Relaxed structures: GaAl2H9

In GaAl2H9, a fraction x of the Al atoms was replaced by In. Every composition used one cell of 12 atoms with 2 of these sites, and the atoms and the lattice relaxed.

GaAl2H9 (P-3m1), unstable to distortion according to a learned potential, relaxed in PBE (GPAW):
{"group": "P-3m1", "cell": {"a": 4.899, "c": 6.001}, "sites": [["Al", "2d", "1/3", "2/3", 0.1631], ["Ga", "1b", 0, 0, 0.5], ["H", "3e", 0, 0.5, 0], ["H", "6i", 0.1681, 0.3361, 0.3307]]}
